Relaxed structures: SnSe

The amount of Al in SnSe was varied, by putting it in place of one Sn atom in cells of 32, 16 and 8 atoms. In each cell the atoms and the lattice relaxed.

Al substituting for Sn in SnSe (Pnma), 6.25% Al, relaxed in rev-vdW-DF2 (VASP):
32
Lattice="0.0208 0.0382 -8.6901 -0.0034 -8.3576 -4.3095 -11.8989 -0.0197 0.0266" pbc="T T T"
Se -1.403 -5.24 -10.932
Se -10.188 -7.3 -10.701
Sn -7.427 -7.293 -10.459
Se -4.326 -3.63 -9.291
Sn -1.358 -7.389 -8.96
Sn -1.458 -3.104 -9.03
Se -4.203 -7.427 -8.806
Se -7.719 -5.215 -8.527
Se -7.669 -1.027 -8.541
Sn -10.479 -5.221 -8.279
Sn -10.456 -1.034 -8.313
Sn -4.63 -5.252 -6.974
Sn -4.605 -0.749 -6.75
Se -1.812 -1.06 -6.678
Se -1.836 -5.242 -6.636
Se -10.196 -7.318 -6.358
Se -10.176 -3.116 -6.373
Sn -7.413 -7.34 -6.083
Sn -7.384 -3.13 -6.125
Sn -1.363 -3.088 -4.787
Sn -1.452 -7.276 -4.656
Se -4.195 -3.21 -4.322
Se -7.643 -5.22 -4.173
Se -7.656 -1.03 -4.213
Se -4.307 -6.924 -4.026
Sn -10.399 -5.236 -3.968
Sn -10.447 -1.044 -3.97
Al -3.767 -4.948 -2.639
Sn -4.592 -1.073 -2.525
Se -1.824 -1.03 -2.216
Se -10.262 -3.137 -2.02
Sn -7.479 -3.163 -1.782

Al substituting for Sn in SnSe (Pnma), 12.5% Al, spin-polarized, relaxed in rev-vdW-DF2 (VASP):
16
Lattice="0.0092 4.1686 4.4334 0.0092 -4.1686 4.4334 11.5813 0 0.0235" pbc="T T T"
Sn 7.139 -1.042 1.879
Se 9.89 -1.042 2.132
Se 1.669 1.054 2.331
Sn 4.462 1.118 2.623
Sn 10.194 -3.115 4.037
Sn 10.194 1.03 4.037
Se 7.422 -3.041 4.435
Se 7.422 0.956 4.435
Se 4.167 -1.042 4.557
Se 4.143 3.126 4.554
Sn 1.443 -1.042 4.843
Sn 1.4 3.126 4.89
Al 7.357 -1.042 5.924
Se 9.746 -1.042 6.622
Se 1.678 1.03 6.765
Sn 4.471 0.967 7.057

Al substituting for Sn in SnSe (Pnma), 25% Al, relaxed in rev-vdW-DF2 (VASP):
8
Lattice="0 3.9586 0 0.0065 0 5.087 10.513 0 0.0071" pbc="T T T"
Se 3.82 2.969 0.068
Se 6.755 0.99 0.152
Sn 1.112 2.969 0.88
Al 6.074 2.969 1.518
Se 8.59 2.969 2.481
Se 1.698 0.99 2.687
Sn 4.606 0.99 3.314
Sn 9.417 0.99 4.19
